Relaxed structures: MoS2

Biaxial strain was applied to a sheet of MoS2 in its plane. Positive strain is tensile. Only the atoms relaxed in the strained cells.

A sheet of MoS2, +0.5% biaxial strain in its plane, relaxed in PBEsol (GPAW):
3
Lattice="3.1554 0 0 -1.5777 2.7327 0 0 0 16.1686" pbc="T T F"
S 0 1.822 6.53
Mo 1.578 0.911 8.084
S 0 1.822 9.639

A sheet of MoS2, +1.5% biaxial strain in its plane, relaxed in PBEsol (GPAW):
3
Lattice="3.1868 0 0 -1.5934 2.7599 0 0 0 16.1686" pbc="T T F"
S 0 1.84 6.541
Mo 1.593 0.92 8.084
S 0 1.84 9.628
